MgHgS2 (R-3m)

The starting structure is a calculated one from the Alexandria database (agm002769216).

Structure relaxed by PBEsol in the program Quantum ESPRESSO. Relaxed separately: the hybrid HSE06 (VASP), the machine-learned potential SevenNet-0 and r2SCAN (VASP).

Computing times, on virtual CPUs of a shared Intel Xeon server
Method | k-points | One run
PBEsol (Quantum ESPRESSO) | 8×8×8 | 2.1 min on 1 CPU
r2SCAN (VASP) | 8×8×8 | not given
DD-PBE0 (VASP) | 5×5×5 | not given
HSE06 (VASP) | 4×4×4 | not given
SevenNet-0 | n/a | under 1 s on 1 CPU
One run is the wall time to compute the 4-atom cell from scratch, at fixed geometry with those k-points, plus any analysis of its bands, orbitals and charges, which differs between methods. One run of DD-PBE0 (VASP) leaves out the run for its permittivity. Semilocal runs correct the energies, forces and stresses of HSE06 (VASP) for a coarse k-mesh, and a single run's time leaves them out.

Spin-orbit coupling is left out of the properties listed below, though the crystal holds Hg. The formation energy's elemental references include the S8 molecule. The HSE06 k-mesh is coarse, which can put its gap about 0.05 eV off.

The crystal is trigonal (R-3m). Its primitive cell in POSCAR format:
MgHgS2
1.0
-3.9349 0 0
1.9674 -3.4077 0
1.9674 1.1359 7.1091
Mg S Hg
1 2 1
Direct
0 0 0
0.7836 0.3918 0.1754
0.2164 0.6082 0.8246
0 0.5 0.5

Mg has 6 S at 2.59 Å.

At 0 K, PBEsol finds no imaginary vibration at the zone centre, though N12 in the program VASP finds almost no stiffness against one strain.

Band gap (eV): PBEsol gives 1.58, HSE06 gives 2.61, r2SCAN gives 1.87
Formation energy (eV/atom): PBEsol gives −0.767, HSE06 gives −0.828, SevenNet-0 gives −0.730, r2SCAN gives −0.884
Volume per atom (Å³): PBEsol gives 23.83, HSE06 gives 24.34, SevenNet-0 gives 24.83, r2SCAN gives 24.08
Harmonic-mean electron mass (m_e): r2SCAN gives 0.289
Harmonic-mean hole mass (m_e): HSE06 gives 0.94, r2SCAN gives 1.05
Highest TO phonon at Γ (cm⁻¹): PBEsol gives 382, HSE06 gives 393, SevenNet-0 gives 385, r2SCAN gives 389

In PBEsol the gap is indirect; the valence edge is mainly S p.